Relaxed structures: BAs

Biaxial strain was applied to BAs in the (001) plane. Positive strain is tensile. The atoms and the rest of the lattice relaxed, so that the only stress is the imposed one.

BAs (F-43m), -0.5% biaxial strain in the (001) plane, relaxed in PBE (VASP):
{"group": "I-4m2", "cell": {"a": 3.389, "c": 4.828}, "sites": [["As", "2a", 0, 0, 0], ["B", "2d", 0, 0.5, 0.75]]}

BAs (F-43m), +0.5% biaxial strain in the (001) plane, relaxed in PBE (VASP):
{"group": "I-4m2", "cell": {"a": 3.423, "c": 4.805}, "sites": [["As", "2a", 0, 0, 0], ["B", "2d", 0, 0.5, 0.75]]}

BAs (F-43m), +1% biaxial strain in the (001) plane, relaxed in PBE (VASP):
{"group": "I-4m2", "cell": {"a": 3.44, "c": 4.793}, "sites": [["As", "2a", 0, 0, 0], ["B", "2c", 0, 0.5, 0.25]]}

BAs (F-43m), +1% biaxial strain in the (001) plane, other dimensions held, relaxed in PBE (VASP):
{"group": "I-4m2", "cell": {"a": 3.44, "c": 4.817}, "sites": [["As", "2a", 0, 0, 0], ["B", "2c", 0, 0.5, 0.25]]}
